Relaxed structures: Ba4Ta2O9

In Ba4Ta2O9, one O atom in 18 (5-fold site) was replaced by Si or Ge. All runs used one cell of 30 atoms, in which the atoms and the lattice relaxed.

Ba4Ta2O9 (P63/m), relaxed in r2SCAN+SOC:
{"group": "P6_3/m", "cell": {"a": 6.094, "c": 16.525}, "sites": [["Ba", "2a", 0, 0, 0.25], ["Ba", "2b", 0, 0, 0], ["Ba", "4f", "1/3", "2/3", 0.1336], ["O", "6h", 0.0461, 0.5721, 0.75], ["O", "12i", 0.109, 0.3562, 0.6085], ["Ta", "4f", "1/3", "2/3", 0.6596]]}

Ba4Ta2O9 (P63/m), relaxed in HISS+SOC:
{"group": "P6_3/m", "cell": {"a": 6.074, "c": 16.481}, "sites": [["Ba", "2a", 0, 0, 0.25], ["Ba", "2b", 0, 0, 0], ["Ba", "4f", "1/3", "2/3", 0.1342], ["O", "6h", 0.0487, 0.5752, 0.75], ["O", "12i", 0.1079, 0.3578, 0.6086], ["Ta", "4f", "1/3", "2/3", 0.6597]]}

Si substituting for O (5-fold site) in Ba4Ta2O9 (P63/m), 1 in 18, relaxed in HSE06:
30
Lattice="6.3854 -0.1095 0 -3.2871 5.4164 0 0 0 15.697" pbc="T T T"
Ba 6.315 -0.095 0.052
O 4.112 0.97 0.916
Ba -0.164 3.756 1.16
O 1.442 1.723 1.303
O 3.759 3.631 1.951
Ta 3.057 1.871 2.257
Ba 0.386 0.109 3.924
O 4.463 1.502 3.924
O 2.008 2.283 3.924
Si 0.357 5.272 3.924
Ta 3.057 1.871 5.592
O 3.759 3.631 5.898
O 1.442 1.723 6.545
Ba -0.164 3.756 6.688
O 4.112 0.97 6.933
Ba 6.315 -0.095 7.796
O -1.204 4.627 9.279
O 1.562 3.823 9.392
O -0.554 1.804 9.579
Ba 3.176 1.646 9.664
Ta -0.068 3.478 10.317
O 1.041 2.428 11.773
O -1.585 3.181 11.773
O 0.314 4.986 11.773
Ba 3.01 5.266 11.773
Ta -0.068 3.478 13.228
Ba 3.176 1.646 13.881
O -0.554 1.804 13.967
O 1.562 3.823 14.154
O -1.204 4.627 14.267

Si substituting for O (5-fold site) in Ba4Ta2O9 (P63/m), 1 in 18, relaxed in PBEsol:
30
Lattice="6.3449 -0.1068 0 -3.2649 5.3654 0 0 0 15.5654" pbc="T T T"
Ba 6.277 -0.101 0.065
O 4.082 0.962 0.876
Ba -0.153 3.738 1.127
O 1.426 1.721 1.274
O 3.774 3.627 1.957
Ta 3.047 1.87 2.231
Ba 0.403 0.126 3.891
O 4.455 1.514 3.891
O 1.973 2.268 3.891
Si 0.378 5.216 3.891
Ta 3.047 1.87 5.551
O 3.774 3.627 5.826
O 1.426 1.721 6.509
Ba -0.153 3.738 6.656
O 4.082 0.962 6.907
Ba 6.277 -0.101 7.718
O -1.22 4.58 9.185
O 1.554 3.783 9.293
O -0.56 1.744 9.513
Ba 3.147 1.625 9.594
Ta -0.075 3.434 10.227
O 1.059 2.392 11.674
O -1.605 3.131 11.674
O 0.296 4.953 11.674
Ba 2.99 5.204 11.674
Ta -0.075 3.434 13.122
Ba 3.147 1.625 13.754
O -0.56 1.744 13.835
O 1.554 3.783 14.055
O -1.22 4.58 14.163

Si substituting for O (5-fold site) in Ba4Ta2O9 (P63/m), 1 in 18, relaxed in r2SCAN:
30
Lattice="6.3971 -0.1251 0 -3.3063 5.4188 0 0 0 15.6706" pbc="T T T"
Ba 3.019 5.292 0.065
O 4.134 0.995 0.897
Ba -0.172 3.738 1.143
O 1.459 1.719 1.285
O 3.779 3.637 1.97
Ta 3.071 1.873 2.253
Ba 0.392 0.127 3.918
O 4.49 1.512 3.918
O 2.011 2.301 3.918
Si 0.359 5.278 3.918
Ta 3.071 1.873 5.582
O 3.779 3.637 5.865
O 1.459 1.719 6.55
Ba -0.172 3.738 6.692
O 4.134 0.995 6.939
Ba 3.019 5.292 7.77
O -1.252 4.596 9.258
O 1.533 3.831 9.364
Ba 3.168 1.633 9.644
O -0.55 1.777 9.567
Ta -0.091 3.463 10.298
O 1.051 2.436 11.753
O -1.613 3.138 11.753
O 0.265 4.986 11.753
Ba 2.995 5.232 11.753
Ta -0.091 3.463 13.208
Ba 3.168 1.633 13.862
O -0.55 1.777 13.939
O 1.533 3.831 14.142
O -1.252 4.596 14.248

Si substituting for O (5-fold site) in Ba4Ta2O9 (P63/m), 1 in 18, relaxed in r2SCAN+SOC:
30
Lattice="6.3963 -0.1258 0 -3.3065 5.4181 0 0 0 15.6669" pbc="T T T"
Ba 3.017 5.29 0.065
O 4.134 0.996 0.895
Ba -0.172 3.736 1.142
O 1.459 1.718 1.285
O 3.778 3.635 1.97
Ta 3.071 1.872 2.252
Ba 0.392 0.127 3.917
O 4.49 1.512 3.917
O 2.012 2.301 3.917
Si 0.358 5.278 3.917
Ta 3.071 1.872 5.581
O 3.778 3.635 5.863
O 1.459 1.718 6.548
Ba -0.172 3.736 6.692
O 4.134 0.996 6.938
Ba 3.017 5.29 7.768
O -1.253 4.594 9.257
O 1.531 3.831 9.362
Ba 3.167 1.632 9.641
O -0.55 1.777 9.565
Ta -0.091 3.463 10.296
O 1.05 2.436 11.75
O -1.613 3.136 11.75
O 0.264 4.985 11.75
Ba 2.994 5.23 11.75
Ta -0.091 3.463 13.204
Ba 3.167 1.632 13.859
O -0.55 1.777 13.935
O 1.531 3.831 14.139
O -1.253 4.594 14.244

Si substituting for O (5-fold site) in Ba4Ta2O9 (P63/m), 1 in 18, relaxed in HISS+SOC:
30
Lattice="6.37 -0.1151 0 -3.2843 5.3989 0 0 0 15.6347" pbc="T T T"
Ba 6.302 -0.106 0.057
O 4.104 0.98 0.903
Ba -0.167 3.738 1.137
O 1.447 1.716 1.299
O 3.75 3.614 1.947
Ta 3.053 1.861 2.253
Ba 0.378 0.116 3.909
O 4.45 1.485 3.909
O 2.015 2.296 3.909
Si 0.342 5.251 3.909
Ta 3.053 1.861 5.564
O 3.75 3.614 5.87
O 1.447 1.716 6.518
Ba -0.167 3.738 6.68
O 4.104 0.98 6.914
Ba 6.302 -0.106 7.761
O -1.216 4.596 9.241
O 1.543 3.816 9.35
O -0.547 1.793 9.542
Ba 3.167 1.637 9.612
Ta -0.075 3.462 10.276
O 1.034 2.429 11.726
O -1.58 3.158 11.726
O 0.296 4.963 11.726
Ba 2.998 5.234 11.726
Ta -0.075 3.462 13.176
Ba 3.167 1.637 13.84
O -0.547 1.793 13.91
O 1.543 3.816 14.102
O -1.216 4.596 14.211

Ge substituting for O (5-fold site) in Ba4Ta2O9 (P63/m), 1 in 18, relaxed in HSE06:
30
Lattice="6.3774 -0.1041 0 -3.2786 5.4165 0 0 0 15.7187" pbc="T T T"
Ba 6.313 -0.082 0.057
O 4.12 0.98 0.924
Ba -0.163 3.741 1.12
O 1.451 1.715 1.322
O 3.736 3.634 1.941
Ta 3.073 1.876 2.279
Ba 0.35 0.138 3.93
O 4.445 1.559 3.93
O 1.991 2.264 3.93
Ge 0.317 5.136 3.93
Ta 3.073 1.876 5.58
O 3.736 3.634 5.919
O 1.451 1.715 6.537
Ba -0.163 3.741 6.739
O 4.12 0.98 6.936
Ba 6.313 -0.082 7.802
O -1.198 4.639 9.3
O 1.566 3.832 9.401
O -0.547 1.817 9.588
Ba 3.178 1.656 9.668
Ta -0.06 3.487 10.335
O 1.047 2.435 11.789
O -1.576 3.189 11.789
O 0.327 4.994 11.789
Ba 3.023 5.277 11.789
Ta -0.06 3.487 13.243
Ba 3.178 1.656 13.91
O -0.547 1.817 13.99
O 1.566 3.832 14.177
O -1.198 4.639 14.278

Ge substituting for O (5-fold site) in Ba4Ta2O9 (P63/m), 1 in 18, relaxed in PBEsol:
30
Lattice="6.3358 -0.1012 0 -3.2557 5.3622 0 0 0 15.5921" pbc="T T T"
Ba 6.273 -0.087 0.069
O 4.08 0.968 0.878
Ba -0.151 3.725 1.093
O 1.429 1.713 1.302
O 3.753 3.629 1.948
Ta 3.062 1.872 2.255
Ba 0.37 0.15 3.898
O 4.443 1.572 3.898
O 1.96 2.255 3.898
Ge 0.344 5.083 3.898
Ta 3.062 1.872 5.541
O 3.753 3.629 5.848
O 1.429 1.713 6.494
Ba -0.151 3.725 6.703
O 4.08 0.968 6.918
Ba 6.273 -0.087 7.727
O -1.216 4.588 9.213
O 1.556 3.789 9.304
O -0.551 1.753 9.529
Ba 3.149 1.634 9.605
Ta -0.067 3.441 10.248
O 1.068 2.399 11.694
O -1.596 3.134 11.694
O 0.308 4.957 11.694
Ba 3.004 5.212 11.694
Ta -0.067 3.441 13.14
Ba 3.149 1.634 13.783
O -0.551 1.753 13.859
O 1.556 3.789 14.085
O -1.216 4.588 14.175

Ge substituting for O (5-fold site) in Ba4Ta2O9 (P63/m), 1 in 18, relaxed in r2SCAN:
30
Lattice="6.3856 -0.1217 0 -3.2977 5.4199 0 0 0 15.6962" pbc="T T T"
Ba 6.32 -0.116 0.067
O 4.143 1.008 0.908
Ba -0.174 3.721 1.112
O 1.465 1.711 1.304
O 3.75 3.643 1.964
Ta 3.084 1.878 2.276
Ba 0.352 0.154 3.924
O 4.47 1.569 3.924
O 1.992 2.285 3.924
Ge 0.311 5.147 3.924
Ta 3.084 1.878 5.572
O 3.75 3.643 5.884
O 1.465 1.711 6.544
Ba -0.174 3.721 6.736
O 4.143 1.008 6.941
Ba 6.32 -0.116 7.781
O -1.245 4.605 9.282
O 1.537 3.838 9.378
O -0.542 1.787 9.582
Ba 3.167 1.641 9.654
Ta -0.083 3.471 10.319
O 1.059 2.443 11.772
O -1.604 3.143 11.772
O 0.275 4.993 11.772
Ba 3.004 5.241 11.772
Ta -0.083 3.471 13.225
Ba 3.167 1.641 13.891
O -0.542 1.787 13.963
O 1.537 3.838 14.166
O -1.245 4.605 14.262

Ge substituting for O (5-fold site) in Ba4Ta2O9 (P63/m), 1 in 18, relaxed in r2SCAN+SOC:
30
Lattice="6.3849 -0.1223 0 -3.2979 5.4196 0 0 0 15.6911" pbc="T T T"
Ba 6.319 -0.118 0.068
O 4.142 1.009 0.906
Ba -0.174 3.72 1.111
O 1.465 1.71 1.304
O 3.749 3.641 1.964
Ta 3.084 1.878 2.276
Ba 0.351 0.154 3.923
O 4.47 1.569 3.923
O 1.992 2.286 3.923
Ge 0.31 5.147 3.923
Ta 3.084 1.878 5.57
O 3.749 3.641 5.882
O 1.465 1.71 6.541
Ba -0.174 3.72 6.735
O 4.142 1.009 6.939
Ba 6.319 -0.118 7.778
O -1.246 4.604 9.279
O 1.536 3.838 9.375
Ba 3.167 1.64 9.649
O -0.541 1.788 9.578
Ta -0.083 3.471 10.316
O 1.058 2.444 11.768
O -1.604 3.143 11.768
O 0.275 4.992 11.768
Ba 3.004 5.24 11.768
Ta -0.083 3.471 13.221
Ba 3.167 1.64 13.888
O -0.541 1.788 13.958
O 1.536 3.838 14.162
O -1.246 4.604 14.257

Ge substituting for O (5-fold site) in Ba4Ta2O9 (P63/m), 1 in 18, relaxed in HISS+SOC:
30
Lattice="6.3601 -0.112 0 -3.2767 5.3999 0 0 0 15.6621" pbc="T T T"
Ba 6.298 -0.096 0.06
O 4.115 0.99 0.916
Ba -0.168 3.719 1.103
O 1.455 1.708 1.316
O 3.722 3.617 1.94
Ta 3.068 1.865 2.276
Ba 0.339 0.146 3.916
O 4.432 1.545 3.916
O 1.996 2.276 3.916
Ge 0.296 5.118 3.916
Ta 3.068 1.865 5.555
O 3.722 3.617 5.891
O 1.455 1.708 6.515
Ba -0.168 3.719 6.728
O 4.115 0.99 6.915
Ba 6.298 -0.096 7.771
O -1.21 4.606 9.268
O 1.546 3.823 9.366
Ba 3.166 1.645 9.622
O -0.54 1.805 9.555
Ta -0.068 3.47 10.298
O 1.04 2.436 11.747
O -1.572 3.164 11.747
O 0.306 4.969 11.747
Ba 3.007 5.242 11.747
Ta -0.068 3.47 13.195
Ba 3.166 1.645 13.871
O -0.54 1.805 13.938
O 1.546 3.823 14.128
O -1.21 4.606 14.226
